Relaxed structures: Hf4S3Se5

In a sheet of Hf4S3Se5, a fraction x of the Se atoms was replaced by Te. Every composition used one cell of 12 atoms with 5 of these sites, and the atoms and the in-plane lattice relaxed.

A sheet of Hf4S3Se5, relaxed in PBE (VASP):
12
Lattice="3.7215 0 0 0 12.871 0 0 0 16.2165" pbc="T T F"
Se 1.861 1.115 6.463
Se 0 10.715 6.481
Se 1.861 7.469 6.566
S 0 4.294 6.752
Hf 0 0.015 8.079
Hf 1.861 3.206 8.131
Hf 1.861 9.68 8.105
Hf 0 6.404 8.166
S 0 2.104 9.515
S 1.861 11.838 9.462
Se 0 8.618 9.711
Se 1.861 5.331 9.773

A sheet of Hf4S3TeSe4, relaxed in PBE (VASP):
12
Lattice="3.7441 0 0 0 12.9598 0 0 0 16.3543" pbc="T T F"
Te 1.872 7.533 6.326
Se 1.872 1.112 6.583
Se 0 10.844 6.576
S 0 4.27 6.85
Hf 0 0.026 8.205
Hf 1.872 3.209 8.229
Hf 0 6.41 8.23
Hf 1.872 9.791 8.177
S 0 2.122 9.626
S 1.872 11.918 9.566
Se 0 8.657 9.721
Se 1.872 5.385 9.818

A sheet of Hf4S3Te3Se2, relaxed in PBE (VASP):
12
Lattice="3.7698 0 0 0 13.1053 0 0 0 16.4271" pbc="T T F"
Te 1.885 1.163 6.278
Te 1.885 7.591 6.423
Se 0 10.909 6.587
S 0 4.379 6.969
Hf 1.885 9.904 8.209
Hf 0 13.09 8.174
Hf 1.885 3.245 8.277
Hf 0 6.521 8.324
S 1.885 12.076 9.527
S 0 2.08 9.587
Se 0 8.81 9.767
Te 1.885 5.418 10.218

A sheet of Hf4S3Te4Se, relaxed in PBE (VASP):
12
Lattice="3.8061 0 0 0 13.1971 0 0 0 16.4634" pbc="T T F"
Te 1.903 1.158 6.254
Te 1.903 7.668 6.49
Se 0 10.977 6.623
S 0 4.394 6.943
Hf 0 0.008 8.158
Hf 1.903 3.255 8.24
Hf 1.903 10.023 8.217
Hf 0 6.505 8.312
S 1.903 12.217 9.506
S 0 2.109 9.55
Te 0 8.866 10.073
Te 1.903 5.403 10.191

A sheet of Hf4S3Te5, relaxed in PBE (VASP):
12
Lattice="3.8266 0 0 0 13.2878 0 0 0 16.4998" pbc="T T F"
Te 1.913 1.23 6.306
Te 0 11.062 6.332
Te 1.913 7.665 6.558
S 0 4.416 7.028
Hf 0 0.047 8.181
Hf 1.913 10.058 8.241
Hf 1.913 3.288 8.323
Hf 0 6.532 8.382
S 1.913 12.282 9.47
S 0 2.114 9.606
Te 0 8.944 10.079
Te 1.913 5.445 10.266
